Relaxed structures: BeCdSe2

In BeCdSe2, every Be atom was replaced by Zn, Hg or Pb. Each began in the structure of BeCdSe2, and the atoms and the lattice relaxed within its symmetry.

BeCdSe2 (Pmc21), relaxed in OFR2 (VASP):
{"group": "Pmc2_1", "cell": {"a": 3.877, "b": 6.982, "c": 6.523}, "sites": [["Be", "2b", 0.5, 0.3442, 0.5068], ["Cd", "2a", 0, 0.174, 0.9997], ["Se", "2a", 0, 0.1918, 0.5979], ["Se", "2b", 0.5, 0.3734, 0.164]]}

ZnCdSe2 (Pmc21), relaxed in OFR2 (VASP):
{"group": "Pmc2_1", "cell": {"a": 4.112, "b": 7.202, "c": 6.794}, "sites": [["Cd", "2a", 0, 0.1719, 0.0019], ["Se", "2a", 0, 0.179, 0.6138], ["Se", "2b", 0.5, 0.3521, 0.1467], ["Zn", "2b", 0.5, 0.3366, 0.506]]}

HgCdSe2 (Pmc21), relaxed in r2SCAN (our DFT code):
{"group": "Pmc2_1", "cell": {"a": 4.359, "b": 7.533, "c": 7.119}, "sites": [["Cd", "2a", 0, 0.1677, 0.0051], ["Hg", "2b", 0.5, 0.3324, 0.5044], ["Se", "2a", 0, 0.1644, 0.6312], ["Se", "2b", 0.5, 0.3321, 0.1276]]}

HgCdSe2 (Pmc21), relaxed in PBEsol (our DFT code):
{"group": "Pmc2_1", "cell": {"a": 4.322, "b": 7.47, "c": 7.062}, "sites": [["Cd", "2a", 0, 0.1673, 0.0051], ["Hg", "2b", 0.5, 0.3325, 0.5043], ["Se", "2a", 0, 0.1648, 0.6312], ["Se", "2b", 0.5, 0.3321, 0.1278]]}

HgCdSe2 (Pmc21), relaxed in OFR2 (VASP):
{"group": "Pmc2_1", "cell": {"a": 4.332, "b": 7.489, "c": 7.081}, "sites": [["Cd", "2a", 0, 0.1674, 0.0053], ["Hg", "2b", 0.5, 0.3321, 0.5039], ["Se", "2a", 0, 0.1642, 0.6318], ["Se", "2b", 0.5, 0.3321, 0.1273]]}

HgCdSe2 (Pmc21), relaxed in HSE06 (our DFT code):
{"group": "Pmc2_1", "cell": {"a": 4.361, "b": 7.54, "c": 7.118}, "sites": [["Cd", "2a", 0, 0.1676, 0.005], ["Hg", "2b", 0.5, 0.3329, 0.5047], ["Se", "2a", 0, 0.1652, 0.6303], ["Se", "2b", 0.5, 0.3325, 0.1283]]}

PbCdSe2 (Pmc21), unstable to distortion according to a learned potential, relaxed in OFR2 (VASP):
{"group": "Pmc2_1", "cell": {"a": 4.317, "b": 9.105, "c": 6.463}, "sites": [["Cd", "2a", 0, 0.1562, 0.0177], ["Pb", "2b", 0.5, 0.3269, 0.5427], ["Se", "2a", 0, 0.1287, 0.6044], ["Se", "2b", 0.5, 0.3118, 0.1035]]}
